Relaxed structures: SrPd2Au4

In SrPd2Au4, every Sr atom was replaced by Ca, Ba or La. Each began in the structure of SrPd2Au4, and the atoms and the lattice relaxed within its symmetry.

BaPd2Au4 (I4/mmm), relaxed in r2SCAN+SOC:
{"group": "I4/mmm", "cell": {"a": 7.098, "c": 5.518}, "sites": [["Au", "8h", 0.1951, 0.1951, 0.5], ["Ba", "2a", 0, 0, 0], ["Pd", "4d", 0, 0.5, 0.25]]}

LaPd2Au4 (I4/mmm), relaxed in PBEsol:
{"group": "I4/mmm", "cell": {"a": 6.952, "c": 5.377}, "sites": [["Au", "8h", 0.1975, 0.1975, 0.5], ["La", "2a", 0, 0, 0], ["Pd", "4d", 0, 0.5, 0.25]]}

LaPd2Au4 (I4/mmm), relaxed in r2SCAN+SOC:
{"group": "I4/mmm", "cell": {"a": 7.015, "c": 5.42}, "sites": [["Au", "8h", 0.1969, 0.1969, 0.5], ["La", "2a", 0, 0, 0], ["Pd", "4d", 0, 0.5, 0.25]]}

LaPd2Au4 (I4/mmm), held on the lattice of SrPd2Au4, relaxed in r2SCAN:
{"group": "I4/mmm", "cell": {"a": 7.03, "c": 5.431}, "sites": [["Au", "8h", 0.1972, 0.1972, 0.5], ["La", "2a", 0, 0, 0], ["Pd", "4d", 0, 0.5, 0.25]]}

LaPd2Au4 (I4/mmm), held on the lattice of SrPd2Au4, relaxed in PBEsol:
{"group": "I4/mmm", "cell": {"a": 6.954, "c": 5.377}, "sites": [["Au", "8h", 0.1975, 0.1975, 0.5], ["La", "2a", 0, 0, 0], ["Pd", "4d", 0, 0.5, 0.25]]}

LaPd2Au4 (I4/mmm), held on the lattice of SrPd2Au4, relaxed in r2SCAN+SOC:
{"group": "I4/mmm", "cell": {"a": 7.016, "c": 5.415}, "sites": [["Au", "8h", 0.1969, 0.1969, 0.5], ["La", "2a", 0, 0, 0], ["Pd", "4d", 0, 0.5, 0.25]]}
